Relaxed structures: MgAl2O4

Biaxial strain was applied to MgAl2O4 in the (010) plane. Positive strain is tensile. Indices refer to the conventional cell of the ordered crystal (Imma). On the cubic axes of the simpler crystal in which Mg and Al aren't told apart, (010) is of the type {110}. The atoms and the rest of the lattice relaxed, so that the only stress is the imposed one.

MgAl2O4 (Imma), relaxed in PBE:
{"group": "Imma", "cell": {"a": 5.709, "b": 5.777, "c": 8.121}, "sites": [["Al", "4b", 0, 0, 0.5], ["Al", "4e", 0, 0.25, 0.8647], ["Mg", "4c", 0.25, 0.25, 0.25], ["O", "8h", 0, 0.0009, 0.2656], ["O", "8i", 0.2357, 0.25, 0.5036]]}

MgAl2O4 (Imma), -1.2% biaxial strain in the (010) plane, relaxed in PBE:
{"group": "Imma", "cell": {"a": 5.64, "b": 5.817, "c": 8.024}, "sites": [["Al", "4b", 0, 0, 0.5], ["Al", "4e", 0, 0.25, 0.8642], ["Mg", "4c", 0.25, 0.25, 0.25], ["O", "8h", 0, 0.0012, 0.2647], ["O", "8i", 0.2353, 0.25, 0.5038]]}

MgAl2O4 (Imma), +1.2% biaxial strain in the (010) plane, relaxed in PBE:
{"group": "Imma", "cell": {"a": 5.742, "b": 5.777, "c": 8.219}, "sites": [["Al", "4c", 0.25, 0.25, 0.25], ["Al", "4e", 0, 0.25, 0.615], ["Mg", "4a", 0, 0, 0], ["O", "8h", 0, 0.014, 0.2536], ["O", "8i", 0.2492, 0.25, 0.0164]]}

MgAl2O4 (Imma), +2.4% biaxial strain in the (010) plane, relaxed in PBE:
{"group": "Imma", "cell": {"a": 5.71, "b": 5.846, "c": 8.316}, "sites": [["Al", "4c", 0.25, 0.25, 0.25], ["Al", "4e", 0, 0.25, 0.8849], ["Mg", "4b", 0, 0, 0.5], ["O", "8h", 0, 0.014, 0.2464], ["O", "8i", 0.2492, 0.25, 0.4831]]}

MgAl2O4 (Imma), +2.4% biaxial strain in the (010) plane, other dimensions held, relaxed in PBE:
{"group": "Imma", "cell": {"a": 5.777, "b": 5.846, "c": 8.316}, "sites": [["Al", "4c", 0.25, 0.25, 0.25], ["Al", "4e", 0, 0.25, 0.6143], ["Mg", "4a", 0, 0, 0], ["O", "8h", 0, 0.0142, 0.2539], ["O", "8i", 0.2493, 0.25, 0.0168]]}
